Relaxed structures: BeCdNCl

Hydrostatic pressure was applied to BeCdNCl. The atoms and the lattice relaxed at each pressure.

BeCdNCl (P3m1), at 5 GPa, relaxed in PBEsol (VASP):
{"group": "P3m1", "cell": {"a": 3.507, "c": 5.925}, "sites": [["Be", "1b", "1/3", "2/3", 0.079], ["Cd", "1c", "2/3", "1/3", 0.4418], ["Cl", "1c", "2/3", "1/3", 0.9023], ["N", "1b", "1/3", "2/3", 0.3319]]}

BeCdNCl (P3m1), at 10 GPa, relaxed in PBEsol (VASP):
{"group": "P3m1", "cell": {"a": 3.439, "c": 5.816}, "sites": [["Be", "1b", "1/3", "2/3", 0.0745], ["Cd", "1c", "2/3", "1/3", 0.4498], ["Cl", "1c", "2/3", "1/3", 0.9006], ["N", "1b", "1/3", "2/3", 0.3301]]}

BeCdNCl (P3m1), at 20 GPa, relaxed in PBEsol (VASP):
{"group": "P3m1", "cell": {"a": 3.319, "c": 5.709}, "sites": [["Be", "1b", "1/3", "2/3", 0.068], ["Cd", "1c", "2/3", "1/3", 0.4625], ["Cl", "1c", "2/3", "1/3", 0.9], ["N", "1b", "1/3", "2/3", 0.3245]]}
